Computed properties of Ru6Ta5MoNi4 (Fmm2)

Ru6Ta5MoNi4 was derived from W3Mo3Ni2 (P4mm; itself made from Mo3Pt by substitution) by replacing W by Ru, then replacing 83.3% of the Mo by Ta in an ordered pattern.

The geometry is from r2SCAN (our DFT code, 500 eV cutoff) under symmetry constraints. Single-point runs followed with the hybrid HSE06 (our DFT code). Values from the machine-learned potential MACE-MPA-0 follow a separate relaxation.

Computing times, on virtual CPUs of a shared AMD EPYC server
Method | k-points | One run
r2SCAN (our DFT code) | 6×6×6 | 2.5 min on 2 CPUs
r2SCAN (VASP) | 6×6×6 | not given
r2SCAN+rVV10 (our DFT code) | 6×6×6 | 70 s on 2 CPUs
HSE06 (our DFT code) | 6×6×6 | 1.9 min on 16 CPUs
MACE-MPA-0 | n/a | under 1 s on 1 CPU
One run is the wall time to compute the 16-atom cell from scratch, at fixed geometry with those k-points, plus any analysis of its bands, orbitals and charges, which differs between methods.

The properties listed below are for a state with no moment on Ni. HSE06 tends to make a metal's bands too wide and its moments too large, so a GGA is often nearer to measurement. The density of states is a broadened average over interpolated bands, and can be 20% or more from the value at the Fermi level itself.

The crystal is orthorhombic (Fmm2). Its primitive cell in POSCAR format:
Ru6Ta5MoNi4
1.0
0 -0.0433 5.4021
0 -5.4021 0.0433
7.8401 2.7227 -2.7227
Ni Ta Mo Ru
4 5 1 6
Direct
0.991 0.991 0.9804
0.4895 0.4895 0.9804
0.2507 0.2507 0.5128
0.7621 0.7621 0.5128
0.368 0.868 0.236
0.868 0.368 0.236
0.8694 0.8694 0.2389
0.2724 0.7543 0.5267
0.7543 0.2724 0.5267
0.3724 0.3724 0.2447
0.0009 0.4917 0.9927
0.4917 0.0009 0.9927
0.627 0.127 0.754
0.127 0.627 0.754
0.1243 0.1243 0.7486
0.6312 0.6312 0.7624

Property | Method and value
Formation energy (eV/atom) | r2SCAN gives −0.035, MACE-MPA-0 gives −0.067
Volume per atom (Å³) | r2SCAN gives 14.30, MACE-MPA-0 gives 14.29
Density of states within 0.4 eV of E_F (states/eV per atom) | r2SCAN gives 0.97, HSE06 gives 0.70

It has no band gap in r2SCAN. It has none in HSE06 either.

At 0 K, MACE-MPA-0 finds a vibration that is very soft or unstable. Its r2SCAN energy of mixing from Ru3Mo3Ni2 and Ru3Ta3Ni2 in the P4mm structure is −22 meV/atom.